Relaxed structures: ZrTiSi2O8

In ZrTiSi2O8, a fraction x of the Ti atoms was replaced by Hf. Every composition used one cell of 24 atoms with 2 of these sites, and the atoms and the lattice relaxed.

ZrTiSi2O8 (I-4m2), relaxed in HSE06 (VASP):
{"group": "I-4m2", "cell": {"a": 6.461, "c": 5.906}, "sites": [["O", "8i", 0, 0.1913, 0.3206], ["O", "8i", 0, 0.3181, 0.9369], ["Si", "2b", 0, 0, 0.5], ["Si", "2d", 0, 0.5, 0.75], ["Ti", "2c", 0, 0.5, 0.25], ["Zr", "2a", 0, 0, 0]]}

HfZr2TiSi4O16 (P-4m2), relaxed in PBEsol (VASP):
{"group": "P-4m2", "cell": {"a": 6.534, "c": 5.949}, "sites": [["Hf", "1d", 0, 0, 0.5], ["O", "4j", 0, 0.1847, 0.1828], ["O", "4j", 0, 0.3138, 0.5708], ["O", "4k", 0.1912, 0.5, 0.9323], ["O", "4k", 0.3181, 0.5, 0.3124], ["Si", "1a", 0, 0, 0], ["Si", "1c", 0.5, 0.5, 0.5], ["Si", "2g", 0, 0.5, 0.7533], ["Ti", "1b", 0.5, 0.5, 0], ["Zr", "2g", 0, 0.5, 0.2503]]}

HfZr2TiSi4O16 (P-4m2), relaxed in r2SCAN (VASP):
{"group": "P-4m2", "cell": {"a": 6.535, "c": 5.958}, "sites": [["Hf", "1d", 0, 0, 0.5], ["O", "4j", 0, 0.1843, 0.181], ["O", "4j", 0, 0.3139, 0.5728], ["O", "4k", 0.1908, 0.5, 0.9303], ["O", "4k", 0.3182, 0.5, 0.3147], ["Si", "1a", 0, 0, 0], ["Si", "1c", 0.5, 0.5, 0.5], ["Si", "2g", 0, 0.5, 0.753], ["Ti", "1b", 0.5, 0.5, 0], ["Zr", "2g", 0, 0.5, 0.2502]]}

HfZrSi2O8 (I-4m2), relaxed in HSE06 (VASP):
{"group": "I-4m2", "cell": {"a": 6.588, "c": 5.959}, "sites": [["Hf", "2c", 0, 0.5, 0.25], ["O", "8i", 0, 0.1852, 0.3204], ["O", "8i", 0, 0.3167, 0.9316], ["Si", "2b", 0, 0, 0.5], ["Si", "2d", 0, 0.5, 0.75], ["Zr", "2a", 0, 0, 0]]}
